LiMgNiPb (F-43m)

This crystal was modelled from LiMgPtSb (F-43m) by replacing Sb by Pb, then replacing Pt by Ni.

The geometry is from PBEsol (our DFT code, 420 eV cutoff) under symmetry constraints. Values from the machine-learned potential MACE-MPA-0 follow a separate relaxation.

Computing times, on virtual CPUs of a shared Intel Xeon server
Method | k-points | One run
PBEsol (our DFT code) | 11×11×11 | 54 s on 1 CPU
r2SCAN (our DFT code) | 11×11×11 | 1.8 min on 1 CPU
RPA@r2SCAN (VASP) | n/a | not given
MACE-MPA-0 | n/a | under 1 s on 1 CPU
PBEsol+DMFT (w2dynamics) | 16×16×16 | not given
One run is the wall time to compute the 4-atom cell from scratch, at fixed geometry with those k-points, plus any analysis of its bands, orbitals and charges, which differs between methods. The RPA's time for a cell covers about twenty starts of its program, on the primitive cell and several k-meshes, which count as one run. DMFT's k-points and times are for primitive cells, which can have fewer atoms, and one run covers its bands and all the iterations of its loop.

The properties listed below are for a state with no moment on Ni. The Fermi velocity is from interpolated bands, which at times puts it 10 to 20% too low. The density of states is a broadened average over interpolated bands, and can be 20% or more from the value at the Fermi level itself.

The crystal is cubic, F-43m (No. 216), with a = 6.365 Å. Its sites are Li 4a (0, 0, 0); Mg 4c (1/4, 1/4, 1/4); Pb 4d (1/4, 1/4, 3/4); Ni 4b (0, 0, 1/2).

Formation energy (eV/atom): PBEsol gives −0.195, MACE-MPA-0 gives −0.177
Volume per atom (Å³): PBEsol gives 16.12, MACE-MPA-0 gives 16.65
Bulk modulus (GPa): PBEsol gives 69, MACE-MPA-0 gives 60
Density of states at E_F (states/eV per atom): PBEsol gives 0.34
Shear modulus (GPa): PBEsol gives 40, MACE-MPA-0 gives 35
Debye temperature from elasticity (K): PBEsol gives 299, MACE-MPA-0 gives 283
Highest phonon at Γ (cm⁻¹): PBEsol gives 358, MACE-MPA-0 gives 320
Mean Fermi velocity (10⁵ m/s): PBEsol gives 7.7

It has no band gap in PBEsol, and the states at the Fermi level are mainly Pb p and Ni d. Dynamical mean-field theory (PBEsol+DMFT in w2dynamics; U = 8.5 eV and J = 0.93 eV on Ni d) describes the paramagnet at 600 K. Such results depend on U and J. The paramagnet is a Fermi liquid. It has a mass enhancement of 1.2 and no large unscreened d moment.

At 0 K, PBEsol finds no imaginary vibration at the zone centre. The RPA's numerical error is about 5 meV per atom in a crystal with a clear gap and 15 in one without, or at times three times that, so it doesn't resolve smaller differences. Its formation energies count from magnetic elements whose own energies can be 0.1 to 0.2 eV per atom off. In RPA@r2SCAN (VASP), at the PBEsol geometry and so with some strain energy, this crystal's formation energy from the elements is −0.211 eV/atom.